Relaxed structures: In3GaS4

The amount of Cl in In3GaS4 was varied, by putting it in place of one S atom (site 1 of 4) in cells of 32 and 8 atoms. In each cell the atoms and the lattice relaxed.

In3GaS4 (P3m1), relaxed in LDA (GPAW):
{"group": "P3m1", "cell": {"a": 3.741, "c": 15.753}, "sites": [["Ga", "1a", 0, 0, 0.1635], ["In", "1a", 0, 0, 0.3271], ["In", "1c", "2/3", "1/3", 0.6644], ["In", "1c", "2/3", "1/3", 0.838], ["S", "1a", 0, 0, 0.5873], ["S", "1a", 0, 0, 0.9154], ["S", "1c", "2/3", "1/3", 0.0998], ["S", "1c", "2/3", "1/3", 0.4044]]}

Cl substituting for S (site 1 of 4) in In3GaS4 (P3m1), 6.25% Cl, relaxed in PBE+D3(BJ) (VASP):
{"group": "P3m1", "cell": {"a": 7.604, "c": 16.097}, "sites": [["Cl", "1a", 0, 0, 0.4076], ["Ga", "1c", "2/3", "1/3", 0.1617], ["Ga", "3d", 0.1684, 0.3368, 0.16], ["In", "1a", 0, 0, 0.666], ["In", "1a", 0, 0, 0.8394], ["In", "1c", "2/3", "1/3", 0.3257], ["In", "3d", 0.0001, 0.5001, 0.6657], ["In", "3d", 0.1782, 0.3563, 0.3224], ["In", "3d", 0.5001, 0.0001, 0.8391], ["S", "1a", 0, 0, 0.1012], ["S", "1c", "2/3", "1/3", 0.5892], ["S", "1c", "2/3", "1/3", 0.9157], ["S", "3d", 0.1666, 0.3331, 0.5894], ["S", "3d", 0.1668, 0.3336, 0.9157], ["S", "3d", 0.501, 0.0021, 0.1004], ["S", "3d", 0.5014, 0.0027, 0.4053]]}

Cl substituting for S (site 1 of 4) in In3GaS4 (P3m1), 25% Cl, relaxed in PBE+D3(BJ) (VASP):
8
Lattice="1.8768 -3.2507 0 -3.7542 -0.0004 -0.0086 -0.0378 -0.0218 -16.2191" pbc="T T T"
S -1.918 -2.712 -14.94
In -0.043 -1.63 -13.674
In -0.046 -1.632 -10.886
S -1.927 -2.717 -9.638
Cl -0.059 -1.639 -6.643
In -1.921 -2.714 -4.885
Ga 0.001 -1.604 -2.619
S -1.878 -0.522 -1.56
